Relaxed structures: SiO2

Hydrostatic pressure was applied to SiO2. The atoms and the lattice relaxed at each pressure.

SiO2 (P3221), at 4 GPa, relaxed in PBEsol (Quantum ESPRESSO):
{"group": "P3_221", "cell": {"a": 4.766, "c": 5.303}, "sites": [["O", "6c", 0.1143, 0.7098, 0.5657], ["Si", "3a", 0, 0.4559, "1/3"]]}

SiO2 (P3221), at 8 GPa, relaxed in PBEsol (Quantum ESPRESSO):
{"group": "P3_221", "cell": {"a": 4.644, "c": 5.236}, "sites": [["O", "6c", 0.0955, 0.6982, 0.5734], ["Si", "3a", 0, 0.4477, "1/3"]]}

SiO2 (P3221), at 16 GPa, relaxed in PBEsol (Quantum ESPRESSO):
{"group": "P3_221", "cell": {"a": 4.463, "c": 5.16}, "sites": [["O", "6c", 0.0688, 0.6848, 0.5804], ["Si", "3a", 0, 0.4368, "1/3"]]}
